Crystal record: CaAsP (Pna21)

This crystal was built from MgP2 (Pna21) by replacing 50% of the P by As in an ordered pattern, then replacing Mg by Ca.

How was it computed?
Structure relaxed by HSE06 in the program VASP. Also run on that structure: mBEEF (VASP) and GLLB-SC (GPAW). Relaxed separately: r2SCAN (VASP).

Computing times, on virtual CPUs of a shared Intel Xeon server
Method | k-points | One run
HSE06 (VASP) | 2×3×3 | not given
r2SCAN (VASP) | 3×4×5 | not given
mBEEF (VASP) | 3×4×5 | not given
GLLB-SC (GPAW) | 3×4×5 | 6.6 min on 2 CPUs
DD-RSH-CAM (VASP) | 1×3×3 | not given
One run is the wall time to compute the 12-atom cell from scratch, at fixed geometry with those k-points, plus any analysis of its bands, orbitals and charges, which differs between methods. One run of DD-RSH-CAM (VASP) leaves out the run for its permittivity. Semilocal runs correct the energies, forces and stresses of HSE06 (VASP) for a coarse k-mesh, and a single run's time leaves them out.

The formation energy's elemental references include orthorhombic P. mBEEF is a meta-GGA that was fitted to molecules, solids and adsorption together. mBEEF typically makes a semiconductor's gap 0.5 eV too narrow. The HSE06 k-mesh is coarse, which can put its gap about 0.05 eV off.

Where are the atoms?
data_CaAsP
_symmetry_space_group_name_H-M 'Pna21'
_symmetry_Int_Tables_number 33
_cell_length_a 10.502
_cell_length_b 5.273
_cell_length_c 6.265
_cell_angle_alpha 90
_cell_angle_beta 90
_cell_angle_gamma 90
loop_
_atom_site_label
_atom_site_fract_x
_atom_site_fract_y
_atom_site_fract_z
Ca1 0.123 0.8 0.0139
P1 0.0235 0.2831 0.8877
As1 0.3802 0.0185 0.1122

Ca has 3 As at 2.92 to 3.11 and 3 P at 2.84 to 3.02 Å.

What does the calculation predict?
Property | HSE06 | r2SCAN | mBEEF | GLLB-SC
Band gap (eV) | 1.79 | 1.33 | 1.60 | 2.13
Formation energy (eV/atom) | −0.681 | −0.736 | n/a | n/a
Volume per atom (Å³) | 28.91 | 28.78 | n/a | n/a
Harmonic-mean electron mass (m_e) | 0.778 | 0.788 | 1.065 | 0.876
Harmonic-mean hole mass (m_e) | n/a | n/a | n/a | 2.71

In HSE06 the gap is indirect; the valence edge is mainly As p and P p. PBEsol in the program VASP disagrees on the harmonic-mean hole mass, giving 1.52 m_e. The machine-learned potential PET-OMAD-S has no result, as it relaxes the crystal to another structure.